Relaxed structures from a DFT study of Co on Mo's site in MoS2 (P63/mmc)

They can include metastable forms and reference structures, such as a clean host or a free molecule. Learned potentials proposed many of the starting structures, and made any amorphous part.

A periodic cell (CoMo37S76, charge +1, atomic moments summing to 1.9 μB), relaxed in r2SCAN+rVV10:
114
Lattice="-11.1062 -8.2442 0 1.5866 -13.7404 0 -3.1732 -5.4962 12.4361" pbc="T T T"
S -7.943 -15.574 1.548
S -1.585 -15.556 1.545
S -3.162 -12.826 1.542
S -11.109 -10.095 1.547
S -7.925 -10.092 1.541
S -1.606 -10.065 1.546
S -6.353 -7.337 1.549
S -0.012 -7.313 1.54
S -7.99 -21.062 1.625
S -9.543 -18.37 1.62
S -6.365 -18.332 1.552
S -4.76 -15.576 1.554
S -9.521 -12.831 1.55
S -6.343 -12.833 1.552
S -4.768 -10.082 1.551
S -3.189 -7.322 1.551
S -4.768 -4.574 1.551
S -1.6 -4.581 1.55
S 0.138 -12.739 1.665
Mo -6.342 -20.175 3.108
Co -9.407 -20.085 3.107
Mo -7.948 -17.391 3.107
Mo -4.771 -17.409 3.107
Mo -9.528 -14.659 3.107
Mo -6.348 -14.663 3.107
Mo 0.009 -14.685 3.107
Mo -3.167 -14.649 3.107
Mo -11.113 -11.92 3.107
Mo -7.931 -11.918 3.107
Mo -4.755 -11.915 3.108
Mo -1.615 -11.882 3.107
Mo -9.509 -9.221 3.108
Mo -6.352 -9.168 3.108
Mo -3.189 -9.155 3.107
Mo -0.048 -9.119 3.107
Mo -4.772 -6.405 3.108
Mo -1.6 -6.408 3.107
Mo -3.18 -3.654 3.108
S -10.968 -20.983 4.55
S -7.991 -21.062 4.59
S -9.543 -18.37 4.592
S -6.366 -18.332 4.662
S -3.182 -18.314 4.664
S -11.118 -15.557 4.673
S -7.943 -15.574 4.665
S -4.76 -15.576 4.661
S -1.585 -15.556 4.67
S -9.521 -12.832 4.663
S -6.344 -12.833 4.663
S -3.162 -12.826 4.674
S -11.109 -10.096 4.668
S -7.925 -10.092 4.674
S -4.767 -10.082 4.665
S -1.605 -10.065 4.668
S -6.353 -7.337 4.667
S -3.189 -7.323 4.663
S -1.6 -4.581 4.664
S -11.104 -22.896 7.77
S -9.518 -20.151 7.777
S -6.347 -20.154 7.771
S -11.103 -17.404 7.771
S -7.934 -17.404 7.77
S -4.76 -17.403 7.77
S -1.585 -17.403 7.766
S -12.692 -14.657 7.771
S -9.518 -14.656 7.772
S -6.345 -14.656 7.772
S -3.173 -14.655 7.769
S -11.104 -11.907 7.771
S -7.932 -11.907 7.772
S -4.759 -11.907 7.77
S -1.582 -11.909 7.77
S -9.519 -9.157 7.772
S -6.346 -9.159 7.772
S -3.172 -9.159 7.771
S -4.759 -6.413 7.771
Mo -9.52 -23.816 9.327
Mo -11.105 -21.068 9.33
Mo -7.933 -21.068 9.331
Mo -12.692 -18.321 9.325
Mo -9.519 -18.321 9.33
Mo -6.346 -18.321 9.325
Mo -3.172 -18.32 9.322
Mo -11.106 -15.573 9.326
Mo -7.932 -15.573 9.327
Mo -4.759 -15.573 9.326
Mo -1.586 -15.572 9.322
Mo -12.693 -12.824 9.323
Mo -9.519 -12.824 9.326
Mo -6.346 -12.824 9.326
Mo -3.172 -12.825 9.325
Mo -7.933 -10.076 9.327
Mo -4.759 -10.076 9.326
Mo -6.346 -7.328 9.327
Mo -3.173 -7.328 9.327
S -11.108 -22.901 10.883
S -7.933 -22.901 10.883
S -12.693 -20.151 10.881
S -9.519 -20.152 10.886
S -6.344 -20.15 10.883
S -11.106 -17.403 10.882
S -7.93 -17.403 10.882
S -4.756 -17.405 10.881
S -1.585 -17.403 10.875
S -12.692 -14.653 10.882
S -9.519 -14.655 10.881
S -6.345 -14.655 10.881
S -3.17 -14.656 10.881
S -11.107 -11.909 10.882
S -7.932 -11.908 10.882
S -4.758 -11.908 10.881
S -6.345 -9.159 10.882
S -3.172 -9.16 10.881
S -4.758 -6.407 10.883

A periodic cell (CoMo37S76, charge -2, atomic moments summing to 4.5 μB), relaxed in r2SCAN+rVV10:
114
Lattice="-11.1062 -8.2442 0 1.5866 -13.7404 0 -3.1732 -5.4962 12.4361" pbc="T T T"
S -7.933 -21.07 1.579
S -9.522 -18.313 1.573
S -6.363 -18.331 1.562
S -7.94 -15.557 1.551
S -4.774 -15.582 1.558
S -1.604 -15.58 1.553
S -9.522 -12.81 1.558
S -6.348 -12.825 1.555
S -3.185 -12.838 1.553
S -0.002 -12.826 1.579
S -11.108 -10.061 1.564
S -7.92 -10.079 1.553
S -4.75 -10.084 1.557
S -1.574 -10.084 1.563
S -6.335 -7.34 1.552
S -3.166 -7.331 1.558
S 0 -7.309 1.552
S -4.769 -4.588 1.558
S -1.591 -4.571 1.558
Co -9.521 -20.161 3.112
Mo -6.321 -20.165 3.112
Mo -7.932 -17.375 3.11
Mo -4.772 -17.413 3.112
Mo -6.356 -14.653 3.112
Mo -3.188 -14.667 3.112
Mo -0.025 -14.676 3.112
Mo -9.522 -14.642 3.112
Mo -11.11 -11.899 3.112
Mo -7.927 -11.905 3.112
Mo -4.762 -11.917 3.112
Mo -1.615 -11.92 3.112
Mo -9.498 -9.178 3.113
Mo -6.335 -9.167 3.112
Mo -3.166 -9.165 3.112
Mo -0.005 -9.129 3.11
Mo -4.756 -6.423 3.112
Mo -1.584 -6.403 3.112
Mo -3.187 -3.667 3.112
S -7.93 -21.072 4.648
S -9.522 -18.321 4.642
S -0.004 -12.827 4.646
S -6.364 -18.33 4.66
S -3.183 -18.329 4.666
S -11.106 -15.555 4.67
S -7.94 -15.559 4.671
S -4.774 -15.582 4.666
S -1.605 -15.58 4.671
S -9.522 -12.81 4.666
S -6.348 -12.825 4.668
S -3.185 -12.837 4.671
S -11.109 -10.061 4.661
S -7.919 -10.08 4.672
S -4.749 -10.084 4.667
S -1.573 -10.084 4.659
S -6.335 -7.339 4.671
S -3.166 -7.331 4.665
S -1.591 -4.571 4.666
S -11.105 -22.9 7.77
S -9.519 -20.152 7.769
S -6.346 -20.152 7.77
S -11.105 -17.404 7.769
S -7.933 -17.405 7.769
S -4.758 -17.404 7.772
S -1.585 -17.404 7.773
S -12.693 -14.655 7.773
S -9.52 -14.656 7.772
S -6.345 -14.657 7.772
S -3.171 -14.656 7.772
S -11.106 -11.908 7.773
S -7.933 -11.908 7.772
S -4.759 -11.908 7.772
S -1.585 -11.909 7.769
S -9.519 -9.159 7.769
S -6.346 -9.159 7.771
S -3.172 -9.159 7.771
S -4.759 -6.411 7.773
Mo -9.519 -23.816 9.328
Mo -11.105 -21.069 9.327
Mo -7.932 -21.068 9.326
Mo -12.692 -18.32 9.327
Mo -9.519 -18.32 9.326
Mo -6.345 -18.32 9.328
Mo -3.172 -18.319 9.33
Mo -11.106 -15.572 9.328
Mo -7.932 -15.572 9.327
Mo -4.758 -15.572 9.329
Mo -1.585 -15.572 9.329
Mo -12.692 -12.823 9.33
Mo -9.519 -12.824 9.329
Mo -6.346 -12.824 9.328
Mo -3.171 -12.824 9.328
Mo -7.933 -10.075 9.327
Mo -4.759 -10.075 9.328
Mo -6.346 -7.327 9.328
Mo -3.172 -7.327 9.329
S -11.106 -22.9 10.886
S -7.933 -22.899 10.884
S -12.691 -20.152 10.884
S -9.519 -20.152 10.883
S -6.346 -20.152 10.884
S -11.106 -17.405 10.883
S -7.933 -17.404 10.883
S -4.758 -17.404 10.886
S -1.585 -17.403 10.887
S -12.692 -14.655 10.887
S -9.519 -14.657 10.884
S -6.346 -14.656 10.884
S -3.171 -14.656 10.886
S -11.106 -11.908 10.887
S -7.932 -11.907 10.884
S -4.759 -11.908 10.884
S -6.346 -9.159 10.884
S -3.172 -9.16 10.885
S -4.759 -6.411 10.887

A periodic cell (CoMo37S76, atomic moments summing to 2.7 μB), relaxed in r2SCAN+rVV10:
114
Lattice="-11.1062 -8.2442 0 1.5866 -13.7404 0 -3.1732 -5.4962 12.4361" pbc="T T T"
S -1.6 -15.576 1.549
S -3.187 -12.83 1.548
S -6.33 -7.333 1.549
S -7.947 -21.057 1.596
S -9.523 -18.429 1.65
S -6.354 -18.315 1.564
S -7.943 -15.587 1.564
S -4.767 -15.577 1.558
S -9.519 -12.825 1.558
S -6.353 -12.828 1.557
S 0.016 -12.809 1.594
S -11.104 -10.067 1.551
S -7.917 -10.081 1.55
S -4.754 -10.079 1.558
S -1.581 -10.07 1.564
S -3.167 -7.327 1.559
S 0.008 -7.339 1.563
S -4.758 -4.58 1.559
S -1.583 -4.58 1.556
Co -9.528 -20.398 3.064
Mo -6.304 -20.144 3.112
Mo -7.921 -17.401 3.138
Mo -4.759 -17.405 3.116
Mo -9.52 -14.655 3.118
Mo -6.352 -14.657 3.115
Mo -3.179 -14.657 3.111
Mo -0.023 -14.656 3.101
Mo -11.104 -11.902 3.109
Mo -7.934 -11.908 3.113
Mo -4.764 -11.912 3.113
Mo -1.629 -11.898 3.111
Mo -9.49 -9.161 3.102
Mo -6.338 -9.161 3.113
Mo -3.171 -9.157 3.117
Mo -0.013 -9.152 3.137
Mo -4.752 -6.412 3.114
Mo -1.58 -6.409 3.115
Mo -3.169 -3.662 3.112
S -7.969 -21.039 4.599
S 0.041 -12.789 4.594
S -9.522 -18.34 4.67
S -6.341 -18.322 4.679
S -3.167 -18.32 4.668
S -11.105 -15.564 4.68
S -7.936 -15.566 4.68
S -4.763 -15.574 4.67
S -1.591 -15.567 4.667
S -9.523 -12.817 4.669
S -6.352 -12.826 4.669
S -3.184 -12.833 4.675
S -11.105 -10.058 4.654
S -7.927 -10.073 4.669
S -4.758 -10.081 4.669
S -1.592 -10.078 4.678
S -6.333 -7.334 4.676
S -3.168 -7.325 4.671
S -1.581 -4.574 4.667
S -11.105 -22.898 7.771
S -9.519 -20.152 7.776
S -6.348 -20.154 7.771
S -11.104 -17.405 7.771
S -7.933 -17.405 7.771
S -4.759 -17.403 7.772
S -1.585 -17.404 7.77
S -12.692 -14.657 7.772
S -9.519 -14.656 7.772
S -6.345 -14.656 7.773
S -3.172 -14.656 7.772
S -11.105 -11.907 7.772
S -7.932 -11.908 7.772
S -4.758 -11.908 7.773
S -1.584 -11.91 7.772
S -9.519 -9.158 7.772
S -6.346 -9.16 7.772
S -3.172 -9.16 7.773
S -4.758 -6.412 7.772
Mo -9.52 -23.816 9.328
Mo -11.106 -21.07 9.331
Mo -7.933 -21.069 9.33
Mo -12.692 -18.322 9.328
Mo -9.519 -18.321 9.329
Mo -6.346 -18.321 9.327
Mo -3.172 -18.321 9.326
Mo -11.106 -15.573 9.327
Mo -7.932 -15.574 9.328
Mo -4.758 -15.573 9.328
Mo -1.586 -15.573 9.327
Mo -12.693 -12.824 9.326
Mo -9.519 -12.824 9.328
Mo -6.346 -12.825 9.328
Mo -3.172 -12.826 9.329
Mo -7.933 -10.076 9.328
Mo -4.759 -10.077 9.328
Mo -6.346 -7.329 9.327
Mo -3.173 -7.328 9.329
S -11.107 -22.902 10.886
S -7.933 -22.901 10.884
S -12.692 -20.152 10.885
S -9.519 -20.152 10.887
S -6.345 -20.152 10.883
S -11.106 -17.404 10.883
S -7.931 -17.404 10.883
S -4.758 -17.405 10.884
S -1.585 -17.404 10.881
S -12.691 -14.655 10.884
S -9.519 -14.656 10.883
S -6.345 -14.656 10.884
S -3.17 -14.658 10.886
S -11.106 -11.908 10.884
S -7.932 -11.908 10.884
S -4.758 -11.908 10.884
S -6.346 -9.16 10.883
S -3.172 -9.16 10.883
S -4.76 -6.41 10.884

A periodic cell (CoMo37S76, charge +1, atomic moments summing to 1.8 μB), relaxed in r2SCAN+rVV10:
114
Lattice="-11.1062 -8.2442 0 1.5866 -13.7404 0 -3.1732 -5.4962 12.4361" pbc="T T T"
S -7.888 -21.08 1.547
S -4.734 -15.556 1.55
S -1.561 -15.537 1.542
S -9.492 -12.806 1.545
S -6.316 -12.812 1.549
S -3.139 -12.8 1.542
S -11.079 -10.054 1.536
S -7.882 -10.076 1.536
S -4.727 -10.057 1.546
S -6.309 -7.31 1.546
S -3.149 -7.298 1.549
S -1.562 -4.553 1.545
S -4.738 -4.548 1.547
S -6.348 -18.304 1.559
S -7.916 -15.562 1.562
S 0.1 -12.755 1.599
S -1.562 -10.036 1.559
S 0.026 -7.309 1.555
S -9.506 -18.408 1.669
Co -9.396 -20.331 3.026
Mo -6.31 -20.151 3.104
Mo -7.933 -17.379 3.129
Mo -4.744 -17.387 3.107
Mo -9.497 -14.629 3.111
Mo -6.316 -14.64 3.107
Mo -3.142 -14.629 3.103
Mo 0.026 -14.622 3.091
Mo -11.078 -11.881 3.098
Mo -7.904 -11.895 3.102
Mo -4.728 -11.888 3.104
Mo -1.583 -11.854 3.107
Mo -9.46 -9.155 3.083
Mo -6.312 -9.145 3.101
Mo -3.153 -9.129 3.11
Mo -0.003 -9.111 3.144
Mo -4.732 -6.378 3.103
Mo -1.564 -6.379 3.106
Mo -3.144 -3.629 3.102
S -10.979 -20.971 4.566
S -7.929 -21.042 4.591
S -11.075 -10.041 4.645
S -9.521 -18.262 4.7
S -6.337 -18.311 4.666
S -3.146 -18.288 4.661
S -4.731 -15.554 4.662
S -11.09 -15.519 4.678
S -7.91 -15.541 4.669
S -1.55 -15.529 4.656
S -9.496 -12.795 4.662
S -6.317 -12.807 4.66
S -3.139 -12.804 4.666
S -7.897 -10.063 4.659
S -4.736 -10.059 4.663
S -1.58 -10.043 4.681
S -6.311 -7.311 4.657
S -3.152 -7.293 4.663
S -1.56 -4.545 4.658
S -11.105 -22.898 7.77
S -9.519 -20.153 7.777
S -6.348 -20.156 7.77
S -11.105 -17.406 7.772
S -7.934 -17.406 7.771
S -4.76 -17.405 7.77
S -1.585 -17.404 7.767
S -12.693 -14.658 7.771
S -9.518 -14.658 7.771
S -6.345 -14.658 7.771
S -3.172 -14.656 7.77
S -11.105 -11.908 7.77
S -7.932 -11.908 7.771
S -4.759 -11.91 7.771
S -1.583 -11.911 7.771
S -9.52 -9.159 7.772
S -6.347 -9.161 7.771
S -3.172 -9.162 7.772
S -4.76 -6.414 7.77
Mo -9.521 -23.818 9.327
Mo -11.106 -21.07 9.33
Mo -7.934 -21.07 9.33
Mo -12.693 -18.323 9.327
Mo -9.519 -18.322 9.329
Mo -6.346 -18.322 9.325
Mo -3.172 -18.322 9.322
Mo -11.106 -15.575 9.325
Mo -7.932 -15.575 9.327
Mo -4.758 -15.574 9.326
Mo -1.586 -15.574 9.323
Mo -12.693 -12.826 9.323
Mo -9.519 -12.826 9.325
Mo -6.346 -12.826 9.326
Mo -3.172 -12.826 9.327
Mo -7.934 -10.078 9.327
Mo -4.76 -10.078 9.326
Mo -6.347 -7.33 9.326
Mo -3.174 -7.33 9.326
S -11.109 -22.903 10.884
S -7.934 -22.903 10.883
S -12.693 -20.154 10.883
S -9.52 -20.153 10.886
S -6.345 -20.153 10.882
S -11.106 -17.405 10.882
S -7.931 -17.405 10.882
S -4.757 -17.406 10.88
S -1.585 -17.405 10.876
S -12.692 -14.657 10.88
S -9.519 -14.657 10.88
S -6.345 -14.657 10.881
S -3.17 -14.659 10.882
S -11.106 -11.91 10.881
S -7.933 -11.909 10.882
S -4.759 -11.909 10.882
S -6.346 -9.161 10.881
S -3.174 -9.161 10.881
S -4.76 -6.411 10.881

A periodic cell (CoMo17S36, charge +1, net moment 2 μB), relaxed in HSE06:
54
Lattice="9.5196 0 0 4.7598 8.2442 0 0 0 12.4361" pbc="T T T"
S 1.529 0.917 1.636
S 4.768 0.913 1.566
S 3.142 3.649 1.573
S 9.493 3.619 1.634
S 6.329 3.664 1.566
S 4.752 6.398 1.565
S 7.939 6.419 1.552
S 11.103 6.426 1.561
S 8.088 1.004 1.691
Mo 3.173 1.806 3.106
Mo 6.321 1.855 3.106
Co 9.648 1.906 3.104
Mo 4.739 4.567 3.105
Mo 7.893 4.616 3.104
Mo 11.081 4.599 3.103
Mo 6.356 7.275 3.104
Mo 9.523 7.331 3.105
Mo 12.698 7.291 3.103
S 8.09 1.004 4.518
S 1.528 0.917 4.574
S 4.768 0.912 4.645
S 9.494 3.618 4.572
S 3.14 3.651 4.636
S 6.33 3.665 4.644
S 4.751 6.397 4.643
S 11.104 6.425 4.647
S 7.94 6.418 4.657
S 3.171 1.83 7.791
S 6.346 1.83 7.79
S 9.519 1.831 7.793
S 4.757 4.579 7.793
S 7.932 4.579 7.79
S 11.104 4.579 7.79
S 6.345 7.328 7.791
S 9.518 7.328 7.792
S 12.692 7.329 7.79
Mo 1.588 0.919 9.325
Mo 4.762 0.919 9.325
Mo 7.936 0.92 9.325
Mo 3.174 3.666 9.325
Mo 6.349 3.666 9.324
Mo 9.521 3.666 9.324
Mo 4.762 6.416 9.325
Mo 7.935 6.415 9.325
Mo 11.109 6.415 9.324
S 3.171 1.831 10.86
S 6.346 1.831 10.859
S 9.518 1.832 10.857
S 4.757 4.579 10.857
S 7.932 4.579 10.858
S 11.103 4.58 10.859
S 6.345 7.328 10.859
S 9.519 7.328 10.858
S 12.69 7.329 10.859

A periodic cell (CoMo17S36, net moment 3 μB), relaxed in HSE06:
54
Lattice="9.5196 0 0 4.7598 8.2442 0 0 0 12.4361" pbc="T T T"
S 1.598 0.893 1.605
S 4.762 0.884 1.553
S 7.948 0.929 1.624
S 9.494 3.622 1.626
S 3.154 3.65 1.585
S 6.351 3.656 1.585
S 4.757 6.401 1.57
S 7.949 6.401 1.559
S 11.091 6.388 1.573
Co 9.522 1.615 3.084
Mo 3.203 1.799 3.106
Mo 6.298 1.813 3.109
Mo 4.75 4.567 3.111
Mo 7.912 4.609 3.125
Mo 11.1 4.579 3.122
Mo 6.374 7.296 3.102
Mo 9.518 7.313 3.11
Mo 12.671 7.294 3.103
S 1.581 0.904 4.592
S 7.967 0.937 4.572
S 3.16 3.645 4.643
S 6.344 3.652 4.646
S 9.492 3.679 4.643
S 4.758 6.41 4.638
S 11.101 6.406 4.648
S 4.761 0.883 4.663
S 7.94 6.422 4.663
S 3.172 1.822 7.792
S 6.347 1.822 7.792
S 9.519 1.823 7.793
S 4.759 4.571 7.793
S 7.932 4.57 7.792
S 11.106 4.57 7.791
S 6.345 7.319 7.793
S 9.52 7.318 7.793
S 12.692 7.319 7.792
Mo 1.589 0.91 9.327
Mo 4.763 0.909 9.327
Mo 7.937 0.91 9.327
Mo 3.175 3.657 9.326
Mo 6.35 3.658 9.326
Mo 9.523 3.658 9.326
Mo 4.763 6.406 9.327
Mo 7.936 6.405 9.326
Mo 11.11 6.404 9.326
S 3.172 1.822 10.861
S 6.346 1.822 10.861
S 9.519 1.823 10.86
S 4.759 4.57 10.86
S 7.933 4.569 10.861
S 11.105 4.569 10.861
S 6.346 7.318 10.861
S 9.52 7.317 10.86
S 12.692 7.318 10.861

A periodic cell (CoMo17S36, charge -1, net moment 4 μB), relaxed in HSE06:
54
Lattice="9.5196 0 0 4.7598 8.2442 0 0 0 12.4361" pbc="T T T"
S 1.55 0.924 1.621
S 4.767 0.911 1.557
S 8 0.95 1.639
S 3.15 3.654 1.582
S 6.361 3.664 1.583
S 9.508 3.683 1.594
S 4.762 6.392 1.568
S 7.937 6.438 1.561
S 11.106 6.435 1.561
Co 9.51 1.711 3.109
Mo 3.192 1.81 3.105
Mo 6.323 1.824 3.106
Mo 4.753 4.563 3.106
Mo 7.932 4.63 3.104
Mo 11.095 4.619 3.105
Mo 6.341 7.288 3.106
Mo 9.52 7.337 3.106
Mo 12.699 7.291 3.105
S 1.549 0.924 4.59
S 7.999 0.95 4.573
S 3.15 3.654 4.628
S 6.362 3.664 4.628
S 9.509 3.677 4.612
S 4.762 6.391 4.643
S 7.938 6.436 4.65
S 11.106 6.433 4.649
S 4.766 0.91 4.654
S 3.173 1.835 7.788
S 6.349 1.835 7.788
S 9.521 1.837 7.789
S 4.76 4.582 7.789
S 7.935 4.583 7.788
S 11.106 4.583 7.787
S 6.347 7.332 7.788
S 9.521 7.332 7.79
S 12.695 7.332 7.788
Mo 1.59 0.923 9.323
Mo 4.764 0.923 9.324
Mo 7.939 0.923 9.324
Mo 3.176 3.67 9.323
Mo 6.352 3.67 9.324
Mo 9.524 3.671 9.324
Mo 4.764 6.418 9.324
Mo 7.937 6.418 9.324
Mo 11.111 6.418 9.323
S 3.173 1.835 10.859
S 6.349 1.834 10.859
S 9.521 1.836 10.859
S 4.76 4.582 10.858
S 7.934 4.583 10.86
S 11.107 4.583 10.86
S 6.347 7.332 10.859
S 9.521 7.331 10.858
S 12.694 7.332 10.859

A periodic cell (CoMo17S36, charge -2, net moment 5 μB), relaxed in HSE06:
54
Lattice="9.5196 0 0 4.7598 8.2442 0 0 0 12.4361" pbc="T T T"
S 1.609 0.88 1.584
S 4.766 0.893 1.563
S 7.933 0.901 1.595
S 3.144 3.633 1.589
S 6.347 3.644 1.586
S 9.514 3.692 1.577
S 4.756 6.396 1.585
S 7.936 6.405 1.566
S 11.101 6.413 1.566
Mo 3.197 1.779 3.11
Mo 6.317 1.804 3.11
Co 9.531 1.825 3.11
Mo 4.745 4.554 3.11
Mo 7.915 4.601 3.108
Mo 11.086 4.607 3.108
Mo 6.361 7.277 3.111
Mo 9.517 7.314 3.11
Mo 12.673 7.291 3.111
S 1.612 0.878 4.639
S 7.932 0.899 4.626
S 3.144 3.634 4.629
S 6.348 3.645 4.632
S 9.514 3.688 4.638
S 4.755 6.395 4.636
S 4.767 0.892 4.656
S 7.938 6.402 4.653
S 11.101 6.41 4.653
S 3.172 1.818 7.788
S 6.347 1.817 7.788
S 9.519 1.819 7.789
S 4.758 4.566 7.79
S 7.933 4.566 7.789
S 11.104 4.566 7.788
S 6.345 7.315 7.789
S 9.519 7.315 7.79
S 12.692 7.316 7.788
Mo 1.589 0.905 9.326
Mo 4.763 0.906 9.327
Mo 7.937 0.906 9.326
Mo 3.174 3.652 9.326
Mo 6.349 3.652 9.326
Mo 9.522 3.654 9.327
Mo 4.761 6.402 9.326
Mo 7.935 6.401 9.326
Mo 11.11 6.401 9.326
S 3.172 1.817 10.865
S 6.348 1.817 10.865
S 9.52 1.818 10.864
S 4.759 4.565 10.863
S 7.932 4.565 10.863
S 11.105 4.566 10.864
S 6.345 7.315 10.864
S 9.52 7.314 10.863
S 12.693 7.315 10.864

A periodic cell (CoMo17S36, charge -3), relaxed in HSE06:
54
Lattice="9.5196 0 0 4.7598 8.2442 0 0 0 12.4361" pbc="T T T"
S 1.671 0.865 1.491
S 4.766 0.902 1.513
S 7.86 0.884 1.496
S 3.139 3.698 1.597
S 6.365 3.715 1.594
S 7.985 6.338 1.589
S 11.06 6.346 1.575
S 4.769 6.416 1.553
S 9.512 3.354 1.925
Co 9.524 1.256 2.844
Mo 3.242 1.854 3.071
Mo 6.268 1.873 3.071
Mo 4.747 4.604 3.107
Mo 6.403 7.323 3.053
Mo 9.524 7.329 3.112
Mo 12.64 7.317 3.055
Mo 7.9 4.593 3.213
Mo 11.112 4.605 3.204
S 8.03 1.03 4.439
S 1.502 1.009 4.452
S 4.766 6.472 4.593
S 4.765 0.918 4.654
S 3.19 3.662 4.651
S 6.304 3.672 4.659
S 7.922 6.483 4.661
S 11.124 6.479 4.668
S 9.506 3.837 4.846
S 3.174 1.842 7.771
S 6.348 1.843 7.772
S 9.52 1.841 7.767
S 4.76 4.596 7.769
S 7.935 4.59 7.762
S 11.107 4.59 7.762
S 6.345 7.341 7.772
S 9.522 7.34 7.768
S 12.696 7.343 7.77
Mo 1.59 0.931 9.31
Mo 4.765 0.93 9.311
Mo 7.939 0.931 9.311
Mo 3.175 3.68 9.308
Mo 6.352 3.68 9.308
Mo 9.524 3.678 9.302
Mo 4.764 6.427 9.309
Mo 7.937 6.422 9.305
Mo 11.111 6.423 9.305
S 3.175 1.845 10.847
S 6.349 1.845 10.848
S 9.522 1.844 10.848
S 4.76 4.591 10.846
S 7.937 4.587 10.845
S 11.103 4.589 10.845
S 6.35 7.338 10.846
S 9.521 7.335 10.844
S 12.692 7.338 10.848

A periodic cell (CoMo17S36, charge -1), relaxed in HSE06:
54
Lattice="9.5196 0 0 4.7598 8.2442 0 0 0 12.4361" pbc="T T T"
S 1.716 0.773 1.454
S 4.798 0.9 1.566
S 7.976 0.935 1.554
S 3.071 3.648 1.621
S 6.314 3.692 1.603
S 7.987 6.313 1.592
S 4.736 6.37 1.56
S 11.089 6.363 1.606
S 9.466 3.433 1.865
Co 9.702 1.362 2.857
Mo 3.159 1.762 3.08
Mo 6.321 1.891 3.102
Mo 4.702 4.562 3.124
Mo 6.391 7.277 3.051
Mo 9.532 7.314 3.123
Mo 12.691 7.342 3.079
Mo 7.847 4.576 3.221
Mo 11.026 4.59 3.222
S 8.141 1.092 4.44
S 1.555 0.881 4.51
S 4.772 0.912 4.63
S 4.754 6.435 4.609
S 3.114 3.614 4.663
S 6.262 3.658 4.694
S 7.915 6.457 4.671
S 11.14 6.486 4.661
S 9.47 3.88 4.847
S 3.168 1.825 7.791
S 6.344 1.826 7.791
S 9.517 1.826 7.791
S 4.753 4.577 7.791
S 7.926 4.575 7.789
S 11.103 4.576 7.787
S 6.341 7.324 7.792
S 9.518 7.323 7.79
S 12.69 7.327 7.79
Mo 1.586 0.914 9.328
Mo 4.761 0.914 9.325
Mo 7.934 0.916 9.327
Mo 3.171 3.663 9.325
Mo 6.345 3.663 9.326
Mo 9.519 3.663 9.321
Mo 4.758 6.411 9.325
Mo 7.933 6.408 9.324
Mo 11.107 6.409 9.325
S 3.172 1.828 10.859
S 6.343 1.828 10.859
S 9.517 1.83 10.86
S 4.752 4.574 10.859
S 7.931 4.572 10.859
S 11.099 4.573 10.859
S 6.344 7.318 10.858
S 9.517 7.32 10.858
S 12.688 7.323 10.86

A periodic cell (CoMo17S36, charge -1, net moment 2 μB), relaxed in HSE06:
54
Lattice="9.5196 0 0 4.7598 8.2442 0 0 0 12.4361" pbc="T T T"
S 4.785 0.906 1.541
S 1.651 0.891 1.587
S 7.966 0.974 1.638
S 9.483 3.596 1.642
S 3.142 3.667 1.588
S 6.321 3.695 1.572
S 4.752 6.441 1.576
S 7.959 6.401 1.557
S 11.088 6.403 1.567
Co 9.607 1.573 3.082
Mo 3.227 1.81 3.103
Mo 6.284 1.879 3.106
Mo 4.739 4.599 3.106
Mo 7.868 4.605 3.118
Mo 11.083 4.599 3.121
Mo 6.406 7.311 3.097
Mo 9.527 7.325 3.106
Mo 12.654 7.323 3.098
S 7.99 0.983 4.546
S 1.636 0.9 4.603
S 3.15 3.662 4.633
S 6.315 3.692 4.65
S 9.486 3.663 4.629
S 11.097 6.422 4.646
S 4.753 6.451 4.622
S 4.782 0.903 4.668
S 7.95 6.419 4.656
S 3.173 1.838 7.788
S 6.347 1.838 7.788
S 9.52 1.838 7.787
S 4.757 4.588 7.788
S 7.932 4.585 7.787
S 11.104 4.585 7.786
S 6.345 7.334 7.789
S 9.52 7.334 7.789
S 12.691 7.335 7.787
Mo 1.589 0.925 9.323
Mo 4.763 0.925 9.324
Mo 7.937 0.926 9.323
Mo 3.174 3.673 9.323
Mo 6.349 3.674 9.323
Mo 9.522 3.673 9.322
Mo 4.761 6.422 9.324
Mo 7.936 6.42 9.323
Mo 11.109 6.42 9.323
S 3.172 1.838 10.859
S 6.347 1.838 10.859
S 9.52 1.838 10.859
S 4.757 4.587 10.858
S 7.933 4.584 10.859
S 11.104 4.584 10.86
S 6.346 7.333 10.858
S 9.52 7.332 10.858
S 12.691 7.335 10.86

A periodic cell (CoMo17S36, charge +1), relaxed in HSE06:
54
Lattice="9.5196 0 0 4.7598 8.2442 0 0 0 12.4361" pbc="T T T"
S 4.756 6.327 1.546
S 4.758 0.918 1.578
S 3.146 3.629 1.576
S 6.379 3.636 1.578
S 9.512 3.715 1.596
S 7.922 6.439 1.554
S 11.111 6.438 1.563
S 1.414 0.953 1.697
S 8.116 0.967 1.698
Mo 3.156 1.805 3.109
Mo 6.357 1.809 3.108
Co 9.529 2.072 3.107
Mo 4.756 4.523 3.108
Mo 7.948 4.633 3.108
Mo 11.083 4.609 3.107
Mo 6.281 7.219 3.108
Mo 12.748 7.235 3.107
Mo 9.512 7.344 3.108
S 1.415 0.952 4.522
S 8.115 0.965 4.518
S 4.759 0.917 4.638
S 3.145 3.63 4.641
S 6.38 3.636 4.638
S 9.513 3.715 4.619
S 4.755 6.327 4.669
S 7.923 6.438 4.663
S 11.113 6.437 4.651
S 3.172 1.827 7.793
S 6.348 1.826 7.793
S 9.52 1.83 7.796
S 4.76 4.573 7.796
S 7.933 4.578 7.794
S 11.106 4.578 7.794
S 6.346 7.327 7.795
S 9.52 7.327 7.795
S 12.695 7.325 7.794
Mo 1.59 0.917 9.328
Mo 4.764 0.917 9.327
Mo 7.938 0.917 9.327
Mo 3.176 3.663 9.328
Mo 6.352 3.663 9.327
Mo 9.524 3.666 9.327
Mo 4.765 6.412 9.328
Mo 7.937 6.414 9.327
Mo 11.111 6.414 9.327
S 3.172 1.828 10.862
S 6.348 1.827 10.862
S 9.519 1.831 10.858
S 4.76 4.572 10.859
S 7.934 4.578 10.859
S 11.105 4.578 10.86
S 6.346 7.327 10.861
S 9.521 7.327 10.86
S 12.694 7.326 10.861
